Relaxed structures: SrTiIr

Films of SrTiIr with (100) faces were cut to different thicknesses. Each has the bulk's composition, and bare surfaces. Indices refer to the conventional cell of the ordered crystal (P4/nmm). The in-plane lattice was held at the bulk's, and all atoms relaxed.

The (100) surface of SrTiIr (P4/nmm), 4.3 Å film, relaxed in r2SCAN (VASP):
6
Lattice="4.2755 0 0 0 8.4134 0 0 0 15.1427" pbc="T T F"
Sr 2.138 3.166 6.24
Ti 0 7.935 6.623
Ir 2.138 6.832 7.327
Ir 0 1.581 7.815
Ti 2.138 0.478 8.519
Sr 0 5.247 8.903

The (100) surface of SrTiIr (P4/nmm), 4.3 Å film, relaxed in PBEsol (VASP):
6
Lattice="4.2855 0 0 0 7.9017 0 0 0 15.1427" pbc="T T F"
Sr 2.143 3.227 6.15
Ti 0 7.332 6.688
Ir 2.143 6.32 7.461
Ir 0 1.582 7.682
Ti 2.143 0.57 8.455
Sr 0 4.675 8.993

The (100) surface of SrTiIr (P4/nmm), 6.4 Å film, relaxed in r2SCAN (VASP):
9
Lattice="4.2755 0 0 0 8.4134 0 0 0 17.2854" pbc="T T F"
Sr 2.138 2.839 6.64
Ti 0 8.357 6.551
Ir 2.138 7.068 6.656
Ir 0 1.369 8.643
Sr 0 5.672 8.643
Ti 2.138 8.364 8.643
Sr 2.138 2.839 10.646
Ir 2.138 7.068 10.63
Ti 0 8.357 10.734

The (100) surface of SrTiIr (P4/nmm), 6.4 Å film, relaxed in PBEsol (VASP):
9
Lattice="4.2855 0 0 0 7.9017 0 0 0 17.2854" pbc="T T F"
Sr 2.143 2.745 6.584
Ti 0 7.829 6.57
Ir 2.143 6.571 6.683
Ir 0 1.365 8.643
Sr 0 5.233 8.643
Ti 2.143 7.883 8.643
Ir 2.143 6.571 10.602
Sr 2.143 2.745 10.702
Ti 0 7.829 10.715

The (100) surface of SrTiIr (P4/nmm), 8.6 Å film, relaxed in r2SCAN (VASP):
12
Lattice="4.2755 0 0 0 8.4134 0 0 0 19.4282" pbc="T T F"
Ti 0 8.021 6.546
Sr 2.138 2.818 6.605
Ir 2.138 6.725 6.841
Ir 0 1.215 8.413
Ti 2.138 8.285 8.648
Sr 0 5.607 8.839
Sr 2.138 2.806 10.589
Ti 0 0.128 10.78
Ir 2.138 7.199 11.016
Ir 0 1.688 12.587
Sr 0 5.596 12.823
Ti 2.138 0.393 12.882

The (100) surface of SrTiIr (P4/nmm), 8.6 Å film, relaxed in PBEsol (VASP):
12
Lattice="4.2855 0 0 0 7.9017 0 0 0 19.4282" pbc="T T F"
Sr 2.143 2.709 6.563
Ti 0 7.512 6.56
Ir 2.143 6.245 6.858
Ir 0 1.2 8.429
Ti 2.143 7.788 8.657
Sr 0 5.184 8.834
Sr 2.143 2.717 10.594
Ti 0 0.114 10.771
Ir 2.143 6.702 11
Ir 0 1.656 12.57
Ti 2.143 0.389 12.868
Sr 0 5.193 12.865

The (100) surface of SrTiIr (P4/nmm), 10.7 Å film, relaxed in r2SCAN (VASP):
15
Lattice="4.2755 0 0 0 8.4134 0 0 0 21.5709" pbc="T T F"
Ti 0 8.213 6.548
Sr 2.138 2.924 6.626
Ir 2.138 6.926 6.77
Ir 0 1.374 8.476
Ti 2.138 0.021 8.621
Sr 0 5.663 8.742
Ti 0 0.125 10.785
Sr 2.138 2.79 10.785
Ir 2.138 7.186 10.785
Sr 0 5.663 12.829
Ti 2.138 0.021 12.95
Ir 0 1.374 13.095
Ir 2.138 6.926 14.801
Sr 2.138 2.924 14.944
Ti 0 8.213 15.023

The (100) surface of SrTiIr (P4/nmm), 10.7 Å film, relaxed in PBEsol (VASP):
15
Lattice="4.2855 0 0 0 7.9017 0 0 0 21.5709" pbc="T T F"
Sr 2.143 2.816 6.572
Ti 0 7.692 6.57
Ir 2.143 6.43 6.802
Ir 0 1.359 8.491
Ti 2.143 0.037 8.63
Sr 0 5.24 8.76
Ti 0 0.129 10.785
Sr 2.143 2.682 10.785
Ir 2.143 6.714 10.785
Sr 0 5.24 12.811
Ti 2.143 0.037 12.941
Ir 0 1.359 13.08
Ir 2.143 6.43 14.768
Sr 2.143 2.816 14.999
Ti 0 7.692 15.001
